Crystal record: Pb4SiGe3 (Pm)

This crystal was built from Sn4SiGe3 (Pm; itself made from Ge by substitution) by replacing Sn by Pb.

PBE: plane-wave DFT (VASP), gave the structure
PET-OMat-S: machine-learned potential, relaxed for itself

Computing times, on virtual CPUs of a shared server
Method | k-points | One run
PBE (VASP) | 5×8×5 | not given
SCAN (GPAW) | 5×8×5 | 6.3 min on 8 CPUs
PET-OMat-S | n/a | under 1 s on 1 CPU
One run is the wall time to compute the 8-atom cell from scratch, at fixed geometry with those k-points, plus any analysis of its bands, orbitals and charges, which differs between methods.

A machine-learned potential finds that this structure, once disturbed, distorts and gains at least 37 meV per atom. The density of states is a broadened average over interpolated bands, and can be 20% or more from the value at the Fermi level itself.

The crystal is monoclinic (Pm). Its primitive cell in POSCAR format:
Pb4SiGe3
1.0
7.6127 0 0.004
0 4.3697 0
0.0044 0 7.7803
Si Ge Pb
1 3 4
Direct
0.5452 0 0.6943
0.9085 0.5 0.155
0.4602 0.5 0.8403
0.5795 0.5 0.1478
0.09 0.5 0.8514
0.9002 0 0.6612
0.459 0 0.3413
0.0573 0 0.3086

At 0 K, PET-OMat-S finds a vibration that is very soft or unstable. In PBE it is unstable against its elements.

Property | PBE | PET-OMat-S
Formation energy (eV/atom) | 0.320 | 0.296
Volume per atom (Å³) | 32.35 | 32.30
Density of states at E_F (states/eV per atom) | 0.37 | n/a

It has no band gap in PBE.